Computed properties of HfZr2TiN4 (C2/m)

The starting structure is that of TiN (Fm-3m), with 1/2 of the Ti replaced by Zr and 1/4 of the Ti replaced by Hf in one ordered arrangement.

How was it computed?
VASP relaxed the cell in r2SCAN, with PBE PAW potentials (N, Ti_sv, Zr_sv, Hf_pv), a 520 eV cutoff, Gaussian smearing of 0.1 eV. A copy was also relaxed with PBEsol (Quantum ESPRESSO) and the machine-learned potential PET-MAD-S 1.6.

Computing times, on virtual CPUs of a shared Intel Xeon server
Method | k-points | One run
r2SCAN (VASP) | 12×12×7 | not given
PBEsol (Quantum ESPRESSO) | 12×12×7 | 3.6 min on 8 CPUs
SCAN (VASP) | 12×12×7 | not given
PET-MAD-S 1.6 | n/a | under 1 s on 1 CPU
One run is the wall time to compute the 8-atom cell from scratch, at fixed geometry with those k-points, plus any analysis of its bands, orbitals and charges, which differs between methods.

The density of states is a broadened average over interpolated bands, and can be 20% or more from the value at the Fermi level itself.

What does the calculation predict?
Method | Formation energy (eV/atom) | Volume per atom (Å³) | Bulk modulus (GPa) | Density of states at E_F (states/eV per atom)
r2SCAN | −1.966 | 11.34 | n/a | 0.37
PBEsol | −1.939 | 11.11 | n/a | 0.36
PET-MAD-S 1.6 | −1.943 | 11.42 | 216 | n/a

It has no band gap in r2SCAN, and the states at the Fermi level are mainly Ti d and Zr d.

What is known of its stability?
At 0 K, PET-MAD-S 1.6 finds no imaginary vibration in a supercell of 64 atoms.

Where are the atoms?
The crystal is monoclinic, C2/m (No. 12), with a = 10.549 Å, b = 3.174 Å, c = 5.502 Å, β = 99.9°. Its sites are N 4i (0.1198, 0, 0.372), 4i (0.3825, 0, 0.126); Ti 2a (0, 0, 0); Zr 4i (0.7473, 0, 0.243); Hf 2d (0, 1/2, 1/2).